Relaxed structures: ScTaO4

A uniaxial stress strained ScTaO4 along [100]. Positive strain is tensile. Indices refer to the conventional cell of the ordered crystal (P2/c). The atoms and the rest of the lattice relaxed, so that the only stress is the imposed one.

ScTaO4 (P2/c), -0.5% uniaxial strain along [100], relaxed in PBE (Quantum ESPRESSO):
{"group": "P2/c", "cell": {"a": 4.809, "b": 5.761, "c": 5.159, "beta": 91.35}, "sites": [["O", "4g", 0.2179, 0.3915, 0.4336], ["O", "4g", 0.2649, 0.118, 0.9053], ["Sc", "2f", 0.5, 0.1739, 0.25], ["Ta", "2e", 0, 0.3251, 0.75]]}

ScTaO4 (P2/c), -1% uniaxial strain along [100], relaxed in PBE (Quantum ESPRESSO):
{"group": "P2/c", "cell": {"a": 4.785, "b": 5.774, "c": 5.167, "beta": 91.32}, "sites": [["O", "4g", 0.2185, 0.3913, 0.4335], ["O", "4g", 0.2648, 0.1184, 0.9053], ["Sc", "2f", 0.5, 0.173, 0.25], ["Ta", "2e", 0, 0.3259, 0.75]]}

ScTaO4 (P2/c), -1.5% uniaxial strain along [100], relaxed in PBE (Quantum ESPRESSO):
{"group": "P2/c", "cell": {"a": 4.76, "b": 5.787, "c": 5.175, "beta": 91.3}, "sites": [["O", "4g", 0.2191, 0.3912, 0.4334], ["O", "4g", 0.2647, 0.1188, 0.9052], ["Sc", "2f", 0.5, 0.172, 0.25], ["Ta", "2e", 0, 0.3268, 0.75]]}

ScTaO4 (P2/c), -1.5% uniaxial strain along [100], other dimensions held, relaxed in PBE (Quantum ESPRESSO):
{"group": "P2/c", "cell": {"a": 4.76, "b": 5.749, "c": 5.15, "beta": 91.35}, "sites": [["O", "4g", 0.2199, 0.3924, 0.4341], ["O", "4g", 0.2644, 0.1166, 0.9061], ["Sc", "2f", 0.5, 0.1735, 0.25], ["Ta", "2e", 0, 0.3253, 0.75]]}
